Relaxed structures: ZnGa2Se2S2

In ZnGa2Se2S2, a fraction x of the Ga atoms was replaced by Al. Every composition used one cell of 14 atoms with 4 of these sites, and the atoms and the lattice relaxed.

ZnGa2Se2S2 (P-42m), relaxed in PBEsol (VASP):
{"group": "P-42m", "cell": {"a": 5.297, "c": 10.859}, "sites": [["Ga", "2e", 0, 0.5, 0], ["Ga", "2f", 0, 0.5, 0.5], ["S", "4n", 0.2621, 0.2621, 0.8758], ["Se", "4n", 0.2733, 0.2733, 0.361], ["Zn", "2g", 0, 0, 0.2405]]}

ZnGa2Se2S2 (P-42m), relaxed in r2SCAN (GPAW):
{"group": "P-42m", "cell": {"a": 5.336, "c": 10.978}, "sites": [["Ga", "2e", 0, 0.5, 0], ["Ga", "2f", 0, 0.5, 0.5], ["S", "4n", 0.2589, 0.2589, 0.8771], ["Se", "4n", 0.269, 0.269, 0.3633], ["Zn", "2g", 0, 0, 0.2407]]}

ZnGa2Se2S2 (P-42m), relaxed in MS1 (VASP):
{"group": "P-42m", "cell": {"a": 5.357, "c": 11.084}, "sites": [["Ga", "2e", 0, 0.5, 0], ["Ga", "2f", 0, 0.5, 0.5], ["S", "4n", 0.2572, 0.2572, 0.8789], ["Se", "4n", 0.2685, 0.2685, 0.3649], ["Zn", "2g", 0, 0, 0.2427]]}

ZnGa2Se2S2 (P-42m), relaxed in LDA (SIESTA):
{"group": "P-42m", "cell": {"a": 5.286, "c": 10.717}, "sites": [["Ga", "2e", 0, 0.5, 0], ["Ga", "2f", 0, 0.5, 0.5], ["S", "4n", 0.2662, 0.2662, 0.8735], ["Se", "4n", 0.2758, 0.2758, 0.3588], ["Zn", "2g", 0, 0, 0.2386]]}

Zn2AlGa3Se4S4 (P222), relaxed in MS1 (VASP):
{"group": "P222", "cell": {"a": 5.344, "b": 5.355, "c": 11.084}, "sites": [["Al", "1b", 0.5, 0, 0], ["Ga", "1c", 0, 0.5, 0], ["Ga", "1f", 0.5, 0, 0.5], ["Ga", "1g", 0, 0.5, 0.5], ["S", "4u", 0.2589, 0.2539, 0.8808], ["Se", "4u", 0.2687, 0.2686, 0.3647], ["Zn", "2q", 0, 0, 0.2425]]}

ZnAlGaSe2S2 (P222), relaxed in PBEsol (VASP):
{"group": "P222", "cell": {"a": 5.286, "b": 5.292, "c": 10.879}, "sites": [["Al", "1b", 0.5, 0, 0], ["Al", "1g", 0, 0.5, 0.5], ["Ga", "1c", 0, 0.5, 0], ["Ga", "1f", 0.5, 0, 0.5], ["S", "4u", 0.2599, 0.263, 0.6226], ["Se", "4u", 0.2739, 0.2713, 0.1382], ["Zn", "2q", 0, 0, 0.2599]]}

ZnAlGaSe2S2 (P222), relaxed in r2SCAN (GPAW):
{"group": "P222", "cell": {"a": 5.324, "b": 5.325, "c": 10.982}, "sites": [["Al", "1b", 0.5, 0, 0], ["Al", "1g", 0, 0.5, 0.5], ["Ga", "1c", 0, 0.5, 0], ["Ga", "1f", 0.5, 0, 0.5], ["S", "4u", 0.2556, 0.2607, 0.6209], ["Se", "4u", 0.2701, 0.2664, 0.1357], ["Zn", "2q", 0, 0, 0.2599]]}

ZnAlGaSe2S2 (P222), relaxed in MS1 (VASP):
{"group": "P222", "cell": {"a": 5.343, "b": 5.347, "c": 11.089}, "sites": [["Al", "1b", 0.5, 0, 0], ["Al", "1g", 0, 0.5, 0.5], ["Ga", "1c", 0, 0.5, 0], ["Ga", "1f", 0.5, 0, 0.5], ["S", "4u", 0.2541, 0.259, 0.6193], ["Se", "4u", 0.2697, 0.2659, 0.1342], ["Zn", "2q", 0, 0, 0.2579]]}

ZnAlGaSe2S2 (P222), relaxed in LDA (SIESTA):
{"group": "P222", "cell": {"a": 5.265, "b": 5.279, "c": 10.741}, "sites": [["Al", "1b", 0.5, 0, 0], ["Al", "1g", 0, 0.5, 0.5], ["Ga", "1c", 0, 0.5, 0], ["Ga", "1f", 0.5, 0, 0.5], ["S", "4u", 0.2638, 0.2671, 0.6247], ["Se", "4u", 0.2767, 0.2733, 0.1401], ["Zn", "2q", 0, 0, 0.2618]]}

Zn2Al3GaSe4S4 (P222), relaxed in MS1 (VASP):
{"group": "P222", "cell": {"a": 5.33, "b": 5.35, "c": 11.071}, "sites": [["Al", "1b", 0.5, 0, 0], ["Al", "1c", 0, 0.5, 0], ["Al", "1f", 0.5, 0, 0.5], ["Ga", "1g", 0, 0.5, 0.5], ["S", "4u", 0.256, 0.2559, 0.8827], ["Se", "4u", 0.27, 0.2661, 0.3655], ["Zn", "2q", 0, 0, 0.2418]]}

ZnAl2Se2S2 (P-42m), relaxed in MS1 (VASP):
{"group": "P-42m", "cell": {"a": 5.338, "c": 11.07}, "sites": [["Al", "2e", 0, 0.5, 0], ["Al", "2f", 0, 0.5, 0.5], ["S", "4n", 0.256, 0.256, 0.8826], ["Se", "4n", 0.2672, 0.2672, 0.3669], ["Zn", "2g", 0, 0, 0.2416]]}
